Hf2SnSSe5 (P3m1)

The starting structure is that of HfSe2 (P-3m1), with 1/3 of the Hf replaced by Sn and 1/6 of the Se replaced by S in one ordered arrangement.

r2SCAN+D3(BJ): meta-GGA DFT (our DFT code), gave the structure
HSE06+D3(BJ): hybrid DFT (our DFT code), relaxed for itself
rVV10: plane-wave DFT (our DFT code), relaxed for itself

Computing times, on virtual CPUs of a shared AMD EPYC server
Method | k-points | One run
r2SCAN+D3(BJ) (our DFT code) | 8×8×2 | 77 s on 1 CPU
r2SCAN+D3(BJ) (VASP) | 8×8×2 | not given
rVV10 (our DFT code) | 8×8×2 | 51 s on 1 CPU
GLLB-SC (GPAW) | 8×8×2 | not given
RS-DDH (VASP) | 4×4×1 | not given
HSE06+D3(BJ) (our DFT code) | 4×4×1 | 70 s on 1 CPU
One run is the wall time to compute the 9-atom cell from scratch, at fixed geometry with those k-points, plus any analysis of its bands, orbitals and charges, which differs between methods. One run of RS-DDH (VASP) leaves out the run for its permittivity. Semilocal runs correct the energies, forces and stresses of HSE06+D3(BJ) (our DFT code) for a coarse k-mesh, and a single run's time leaves them out.

The formation energy's elemental references include the S8 molecule. HSE06+D3(BJ) (our DFT code): In tests on layered crystals, this functional made a layer's own lattice about 1% too small, and put the layers about 3% too close. The HSE06+D3(BJ) k-mesh is coarse, which can put its gap about 0.05 eV off.

The crystal is trigonal (P3m1). Its primitive cell in extended XYZ format, in Å:
9
Lattice="1.877 3.251 0 1.877 -3.251 0 0 0 -18.5398" pbc="T T T"
S 0 0 -10.916
Se 0 0 -4.633
Se 1.877 1.084 -1.523
Se 1.877 1.084 -7.823
Se 0 0 -16.95
Se 1.877 1.084 -13.849
Sn 1.877 -1.084 -6.228
Hf 1.877 -1.084 -18.505
Hf 1.877 -1.084 -12.271

Band gap (eV): r2SCAN+D3(BJ) gives 0.73, HSE06+D3(BJ) gives 1.00, rVV10 gives 0.40
Formation energy (eV/atom): r2SCAN+D3(BJ) gives −1.234, HSE06+D3(BJ) gives −1.222, rVV10 gives −1.012
Volume per atom (Å³): r2SCAN+D3(BJ) gives 25.14, HSE06+D3(BJ) gives 23.66, rVV10 gives 25.81
Bulk modulus (GPa): HSE06+D3(BJ) gives 42, rVV10 gives 35
Harmonic-mean electron mass (m_e): r2SCAN+D3(BJ) gives 0.443, HSE06+D3(BJ) gives 0.409, rVV10 gives 0.453

In r2SCAN+D3(BJ) the gap is indirect; the valence edge is mainly Se p; the conduction edge is mainly Se p, Hf d and Sn s. VdW-DF2 in the program VASP disagrees on the volume per atom, giving 28.17 Å³.

At 0 K, r2SCAN+D3(BJ) finds no imaginary vibration at the zone centre.